Orthorhombic Sr4FeMoO8 from first principles

The starting structure is Materials Project mp-1218333.

VASP relaxed the atoms and the lattice in PBE+U, with PBE PAW potentials (O, Fe_pv, Sr_sv, Mo_pv), a 520 eV cutoff, Gaussian smearing of 0.05 eV, U = 5.3 eV on Fe d, U = 4.38 eV on Mo d and 5×5×4 k-points along the computed cell's own vectors. r2SCAN was run once at that geometry, with no U, from the same starting spins. The spins are collinear and spin–orbit coupling is left out, so no moment has an orbital part. An atom's moment is the part within a sphere round it, so the atoms' moments needn't add up to the cell's. In a test, such moments on V to Ni lay typically 0.2 to 0.4 μB from measured ordered moments. In a test, a search of spin orders like the one below ended with antiparallel spins for three in four known antiferromagnets, and with parallel ones for seven in eight ferromagnets.

Computing times, on virtual CPUs of a shared Intel Xeon server
Method | k-points | Work | Runs | Total CPU time
PBE+U (VASP) | 5×5×4 | 1 cell of 14 atoms, relaxed | 9 | 3.4 h
r2SCAN (VASP) | 5×5×4 | 1 cell of 14 atoms, fixed geometry | 1 | 41 min
A total includes any relaxation, mostly from another method's geometry, and further runs for band edges, spin states, other properties or references, whose cells and meshes can differ.

The PBE+U formation energy is against the pure elements, each relaxed by the same method but with no U on Fe or Mo. It includes the fitted corrections of Wang et al. (2021) that the Materials Project uses: −0.687 eV for each O, −2.256 eV for each Fe and −3.202 eV for each Mo. In a test on known compounds, such values lay typically 0.05 eV per atom from measured enthalpies, and over 0.18 in one case of ten. It doesn't show whether the crystal is stable against other compounds.

The crystal is orthorhombic (Cmmm). Its 14-atom cell in fractional coordinates:
a, b, c = 6.983, 6.983, 5.631 Å; α, β, γ = 90°, 90°, 133.06°
O 0.1614 0.8386 0
O 0.6606 0.3394 0.5
O 0.3394 0.6606 0.5
O 0.8386 0.1614 0
O 0.2559 0.2559 0.2528
O 0.7441 0.7441 0.7472
O 0.2559 0.2559 0.7472
O 0.7441 0.7441 0.2528
Fe 0 0 0
Sr 0.3516 0.6484 0
Sr 0.8537 0.1463 0.5
Sr 0.1463 0.8537 0.5
Sr 0.6484 0.3516 0
Mo 0.5 0.5 0.5

Spin moments in μB, in the same order of atoms:
PBE+U: 0.11 −0.01 −0.01 0.11 0.06 0.06 0.06 0.06 4.28 0.00 0.00 0.00 0.00 −0.81
r2SCAN: 0.13 0.00 0.00 0.13 0.07 0.07 0.07 0.07 4.00 0.00 0.00 0.00 0.00 −0.59

Property | Method and value
Net spin moment of the 14-atom cell | PBE+U gives 4.00 μB, r2SCAN gives 4.00 μB
Formation energy | PBE+U gives −2.727 eV/atom
Volume | PBE+U gives 14.33 Å³ per atom

In PBE+U the state given has antiparallel spins that don't cancel, and a gap at the computed k-points. Its spins started with sizes of 5 μB on Fe and 1 μB on Mo. The crystal was first relaxed from a start with parallel spins, and two other patterns of signs were then tried at that geometry. The lower lay 7 meV per atom of Fe or Mo below the first state, so it was relaxed in its turn and is the one given. The first had parallel spins, with a net moment of 6.00 μB for this cell. So small a difference leaves the true order open. The relaxation kept the symmetry of the atoms and their starting spins. Any distortions of under 0.02 Å were then averaged out.